Crystal record: Sn2SiGe7 (Cm)

Sn2SiGe7 was modelled from SnGe4 (C2/m; itself made from Ge by substitution) by replacing 12.5% of the Ge by Si in an ordered pattern.

The geometry is from r2SCAN (our DFT code, 500 eV cutoff) under symmetry constraints. Values from PBEsol (our DFT code) and the machine-learned potential MACE-MPA-0 follow a separate relaxation.

Computing times, on virtual CPUs of a shared Intel Xeon (Granite Rapids) server
Method | k-points | One run
r2SCAN (our DFT code) | 7×7×7 | 4.1 min on 4 CPUs
r2SCAN (VASP) | 7×7×7 | not given
PBEsol (our DFT code) | 7×7×7 | 5.3 min on 2 CPUs
r2SCAN (our DFT code, second run) | 7×7×7 | 3.4 min on 2 CPUs
MACE-MPA-0 | n/a | under 1 s on 1 CPU
One run is the wall time to compute the 10-atom cell from scratch, at fixed geometry with those k-points, plus any analysis of its bands, orbitals and charges, which differs between methods.

The density of states is a broadened average over interpolated bands, and can be 20% or more from the value at the Fermi level itself.

The crystal is monoclinic (Cm). Its primitive cell in JSON:
{"lattice_angstrom": [[0.0, -4.1193, 0.0], [-6.8353, 2.0596, -0.0067], [-1.8727, 2.0596, -8.8037]], "species": ["Si", "Ge", "Ge", "Ge", "Ge", "Ge", "Ge", "Ge", "Sn", "Sn"], "fractional": [[0.2009, 0.9701, 0.4317], [0.7962, 0.0285, 0.5638], [0.9933, 0.3694, 0.6173], [0.5852, 0.4063, 0.7641], [0.407, 0.8249, 0.9891], [0.5932, 0.1744, 0.012], [0.4151, 0.593, 0.2372], [0.0091, 0.6354, 0.3827], [0.7968, 0.7673, 0.8264], [0.2032, 0.2307, 0.1756]]}

Property | r2SCAN | PBEsol | MACE-MPA-0
Band gap (eV) | 0.07 | 0.00 | n/a
Formation energy (eV/atom) | 0.047 | 0.042 | 0.046
Volume per atom (Å³) | 24.78 | 24.70 | 25.07
Bulk modulus (GPa) | n/a | n/a | 63
Density of states within 0.4 eV of E_F (states/eV per atom) | n/a | 0.07 | n/a

The r2SCAN gap is so narrow that the bands may be crossed or inverted.

At 0 K, MACE-MPA-0 finds no imaginary vibration in a supercell of 80 atoms. In r2SCAN it is unstable against its elements.